Crystal record: TaMnCoRh (I-4m2)

This crystal was built from TaMnIrRh (I-4m2) by replacing Ir by Co.

Method
We optimised the atoms and lattice with plane-wave PBEsol in our DFT code, keeping the symmetry. For comparison we relaxed it with the machine-learned potential PET-OMat-S.

Computing times, on virtual CPUs of a shared AMD EPYC server
Method | k-points | One run
PBEsol (our DFT code) | 10×10×6 | 2.6 min on 1 CPU
TM (VASP) | 10×10×6 | not given
PET-OMat-S | n/a | under 1 s on 1 CPU
PBEsol+DMFT (w2dynamics) | 16×16×16 | not given
One run is the wall time to compute the 8-atom cell from scratch, at fixed geometry with those k-points, plus any analysis of its bands, orbitals and charges, which differs between methods. DMFT's k-points and times are for primitive cells, which can have fewer atoms, and one run covers its bands and all the iterations of its loop.

The formation energy's elemental references include antiferromagnetic fcc Mn. The density of states is a broadened average over interpolated bands, and can be 20% or more from the value at the Fermi level itself. Bulk TaMnCoRh was computed with one antiparallel order, which can lower its symmetry. At its relaxed geometry under PBEsol, the parallel order ends about 80 meV per magnetic atom higher, and no other order was tried.

Structure
The crystal is tetragonal (I-4m2). Its 8-atom cell in POSCAR format:
TaMnCoRh
1.0
0 3.7554 0
-3.7554 0 0
0 0 7.3915
Mn Rh Ta Co
2 2 2 2
Direct
0 0 0.5
0.5 0.5 0
0 0.5 0.25
0.5 0 0.75
0 0 0
0.5 0.5 0.5
0.5 0 0.25
0 0.5 0.75

Properties
Property | PBEsol | PET-OMat-S
Formation energy (eV/atom) | −0.230 | −0.244
Volume per atom (Å³) | 13.03 | 14.11
Bulk modulus (GPa) | 222 | 185
Density of states within 0.4 eV of E_F (states/eV per atom) | 1.03 | n/a
Shear modulus (GPa) | 102 | 57
Debye temperature from elasticity (K) | 401 | 306

It has no band gap in PBEsol, and the states at the Fermi level are mainly Mn d and Co d. The hybrid HISS in our DFT code has no result, as it relaxes the parent to another structure. The hybrid HSE06 in our DFT code has no result, as it relaxes the crystal to another structure. Dynamical mean-field theory (PBEsol+DMFT in w2dynamics; U = 7.3 eV and J = 0.88 eV on Co d; U = 6 eV and J = 0.76 eV on Mn d; U = 4.5 eV and J = 0.67 eV on Rh d) describes the paramagnet at 600 K. Such results depend on U and J. The paramagnet is a bad metal, in which d electrons of Mn scatter too strongly to form quasiparticles, so it has no mass enhancement. It has unscreened d moments of up to 2.2 μB.

Stability
At 0 K, PBEsol finds no imaginary vibration at the zone centre, though PET-OMat-S finds it unstable, with imaginary vibration in a supercell of 64 atoms (down to 37i cm⁻¹).